Relaxed structures: Ta5WAl2C4

One point defect at a time was put into Ta5WAl2C4: Ta vacancy (site 3 of 3); W-on-Ta antisite (site 3 of 3). The perfect cell has 48 atoms. Its lattice was held, and the atoms relaxed.

Ta5WAl2C4 (P-3m1), relaxed in r2SCAN+SOC:
{"group": "P-3m1", "cell": {"a": 3.079, "c": 19.119}, "sites": [["Al", "2c", 0, 0, 0.2487], ["C", "2d", "1/3", "2/3", 0.5685], ["C", "2d", "1/3", "2/3", 0.9337], ["Ta", "1b", 0, 0, 0.5], ["Ta", "2d", "1/3", "2/3", 0.1313], ["Ta", "2d", "1/3", "2/3", 0.3651], ["W", "1a", 0, 0, 0]]}

A neutral Ta vacancy (site 3 of 3) in Ta5WAl2C4 (P-3m1), 48-atom cell, relaxed in r2SCAN:
{"group": "P-3m1", "cell": {"a": 6.161, "c": 19.126}, "sites": [["Al", "2c", 0, 0, 0.2501], ["Al", "6i", 0.007, 0.5035, 0.7498], ["C", "2d", "1/3", "2/3", 0.5685], ["C", "2d", "1/3", "2/3", 0.9337], ["C", "6i", 0.1671, 0.3342, 0.0664], ["C", "6i", 0.1697, 0.3394, 0.4298], ["Ta", "2d", "1/3", "2/3", 0.1326], ["Ta", "2d", "1/3", "2/3", 0.3628], ["Ta", "3f", 0, 0.5, 0.5], ["Ta", "6i", 0.1641, 0.3282, 0.631], ["Ta", "6i", 0.1666, 0.3332, 0.8685], ["W", "1a", 0, 0, 0], ["W", "3e", 0, 0.5, 0]]}

A neutral Ta vacancy (site 3 of 3) in Ta5WAl2C4 (P-3m1), 48-atom cell, relaxed in PBEsol:
{"group": "P-3m1", "cell": {"a": 6.138, "c": 19.036}, "sites": [["Al", "2c", 0, 0, 0.2501], ["Al", "6i", 0.0054, 0.5027, 0.7497], ["C", "2d", "1/3", "2/3", 0.5688], ["C", "2d", "1/3", "2/3", 0.9337], ["C", "6i", 0.167, 0.334, 0.0664], ["C", "6i", 0.1687, 0.3373, 0.4303], ["Ta", "2d", "1/3", "2/3", 0.1321], ["Ta", "2d", "1/3", "2/3", 0.3637], ["Ta", "3f", 0, 0.5, 0.5], ["Ta", "6i", 0.1643, 0.3286, 0.6309], ["Ta", "6i", 0.1667, 0.3333, 0.8688], ["W", "1a", 0, 0, 0], ["W", "3e", 0, 0.5, 0]]}

A neutral Ta vacancy (site 3 of 3) in Ta5WAl2C4 (P-3m1), 48-atom cell, relaxed in r2SCAN+SOC:
{"group": "P-3m1", "cell": {"a": 6.158, "c": 19.119}, "sites": [["Al", "2c", 0, 0, 0.2501], ["Al", "6i", 0.0069, 0.5034, 0.7497], ["C", "2d", "1/3", "2/3", 0.5685], ["C", "2d", "1/3", "2/3", 0.9338], ["C", "6i", 0.1671, 0.3342, 0.0664], ["C", "6i", 0.1696, 0.3391, 0.4299], ["Ta", "2d", "1/3", "2/3", 0.1327], ["Ta", "2d", "1/3", "2/3", 0.3629], ["Ta", "3f", 0, 0.5, 0.5], ["Ta", "6i", 0.1641, 0.3282, 0.6309], ["Ta", "6i", 0.1666, 0.3332, 0.8685], ["W", "1a", 0, 0, 0], ["W", "3e", 0, 0.5, 0]]}

A neutral W-on-Ta antisite (site 3 of 3) in Ta5WAl2C4 (P-3m1), 48-atom cell, relaxed in r2SCAN:
{"group": "P-3m1", "cell": {"a": 6.161, "c": 19.126}, "sites": [["Al", "2c", 0, 0, 0.249], ["Al", "6i", 0.0002, 0.5001, 0.2489], ["C", "2d", "1/3", "2/3", 0.5682], ["C", "2d", "1/3", "2/3", 0.9336], ["C", "6i", 0.1656, 0.3312, 0.4321], ["C", "6i", 0.1667, 0.3334, 0.0664], ["Ta", "2d", "1/3", "2/3", 0.1313], ["Ta", "2d", "1/3", "2/3", 0.3663], ["Ta", "3f", 0, 0.5, 0.5], ["Ta", "6i", 0.1664, 0.3328, 0.6341], ["Ta", "6i", 0.1666, 0.3333, 0.8687], ["W", "1a", 0, 0, 0], ["W", "1b", 0, 0, 0.5], ["W", "3e", 0, 0.5, 0]]}

A neutral W-on-Ta antisite (site 3 of 3) in Ta5WAl2C4 (P-3m1), 48-atom cell, relaxed in PBEsol:
{"group": "P-3m1", "cell": {"a": 6.138, "c": 19.036}, "sites": [["Al", "2c", 0, 0, 0.2489], ["Al", "6i", 0.0003, 0.5001, 0.2489], ["C", "2d", "1/3", "2/3", 0.5684], ["C", "2d", "1/3", "2/3", 0.9337], ["C", "6i", 0.1655, 0.3309, 0.432], ["C", "6i", 0.1667, 0.3333, 0.0663], ["Ta", "2d", "1/3", "2/3", 0.1311], ["Ta", "2d", "1/3", "2/3", 0.3666], ["Ta", "3f", 0, 0.5, 0.5], ["Ta", "6i", 0.1664, 0.3328, 0.6339], ["Ta", "6i", 0.1666, 0.3333, 0.8689], ["W", "1a", 0, 0, 0], ["W", "1b", 0, 0, 0.5], ["W", "3e", 0, 0.5, 0]]}

A neutral W-on-Ta antisite (site 3 of 3) in Ta5WAl2C4 (P-3m1), 48-atom cell, relaxed in r2SCAN+SOC:
{"group": "P-3m1", "cell": {"a": 6.158, "c": 19.119}, "sites": [["Al", "2c", 0, 0, 0.249], ["Al", "6i", 0.0001, 0.5001, 0.249], ["C", "2d", "1/3", "2/3", 0.5682], ["C", "2d", "1/3", "2/3", 0.9337], ["C", "6i", 0.1657, 0.3313, 0.4321], ["C", "6i", 0.1667, 0.3334, 0.0664], ["Ta", "2d", "1/3", "2/3", 0.1314], ["Ta", "2d", "1/3", "2/3", 0.3663], ["Ta", "3f", 0, 0.5, 0.5], ["Ta", "6i", 0.1664, 0.3327, 0.6341], ["Ta", "6i", 0.1666, 0.3333, 0.8686], ["W", "1a", 0, 0, 0], ["W", "1b", 0, 0, 0.5], ["W", "3e", 0, 0.5, 0]]}
